Relaxed structures: Al4B2N3P3

In Al4B2N3P3, every Al atom was replaced by Ga or In. Each began in the structure of Al4B2N3P3, and the atoms and the lattice relaxed within its symmetry.

Ga4B2N3P3 (P3m1), held on the lattice of Al4B2N3P3, relaxed in rev-vdW-DF2 (VASP):
{"group": "P3m1", "cell": {"a": 3.02, "c": 18.847}, "sites": [["B", "1b", "1/3", "2/3", 0.3983], ["B", "1c", "2/3", "1/3", 0.5105], ["Ga", "1b", "1/3", "2/3", 0.0093], ["Ga", "1b", "1/3", "2/3", 0.6293], ["Ga", "1c", "2/3", "1/3", 0.2376], ["Ga", "1c", "2/3", "1/3", 0.7705], ["N", "1b", "1/3", "2/3", 0.4816], ["N", "1b", "1/3", "2/3", 0.7294], ["N", "1c", "2/3", "1/3", 0.5893], ["P", "1b", "1/3", "2/3", 0.1521], ["P", "1c", "2/3", "1/3", 0.3589], ["P", "1c", "2/3", "1/3", 0.8933]]}
